Ta4Cu3AgAl4 (P2/m)

This crystal was derived from TaCuAl (Imma) by replacing 25% of the Cu by Ag in an ordered pattern.

r2SCAN: meta-GGA DFT, gave the structure
HSEsol: hybrid DFT, relaxed for itself
PBEsol: plane-wave DFT, relaxed for itself
MACE-MPA-0: machine-learned potential, relaxed for itself

Computing times, on virtual CPUs of a shared Intel Xeon server
Method | k-points | One run
r2SCAN | 6×6×5 | 3 min on 2 CPUs
PBEsol | 6×6×5 | 4.1 min on 1 CPU
HSEsol | 6×6×5 | 3.1 min on 8 CPUs
MACE-MPA-0 | n/a | 1.4 s on 1 CPU
One run is the wall time to compute the 12-atom cell from scratch, at fixed geometry with those k-points, plus any analysis of its bands, orbitals and charges, which differs between methods.

HSEsol tends to make a metal's bands too wide and its moments too large, so a GGA is often nearer to measurement. HSEsol is HSE06's screened hybrid on PBEsol in place of PBE. The density of states is a broadened average over interpolated bands, and can be 20% or more from the value at the Fermi level itself.

The crystal is monoclinic, P2/m (No. 10), with a = 4.976 Å, b = 5.098 Å, c = 7.002 Å, β = 90.4°. Its sites are Al 4o (0.243, 0.252, 0.256); Ag 1d (1/2, 0, 0); Cu 1f (0, 1/2, 1/2), 1h (1/2, 1/2, 1/2), 1a (0, 0, 0); Ta 2n (0.754, 1/2, 0.124), 2m (0.248, 0, 0.619).

At 0 K, r2SCAN finds no imaginary vibration at the zone centre. Its r2SCAN energy of mixing from TaCuAl and TaAgAl in the Imma structure is +6 meV/atom.

Property | r2SCAN | HSEsol | PBEsol | MACE-MPA-0
Formation energy (eV/atom) | −0.238 | n/a | −0.210 | −0.202
Volume per atom (Å³) | 14.80 | 14.59 | 14.62 | 14.90
Bulk modulus (GPa) | n/a | n/a | 180 | 186
Density of states within 0.4 eV of E_F (states/eV per atom) | 0.52 | 0.39 | 0.58 | n/a
Shear modulus (GPa) | n/a | n/a | 108 | 96
Debye temperature from elasticity (K) | n/a | n/a | 429 | 409

It has no band gap in r2SCAN, and the states at the Fermi level are mainly Ta d. It has none in HSEsol either.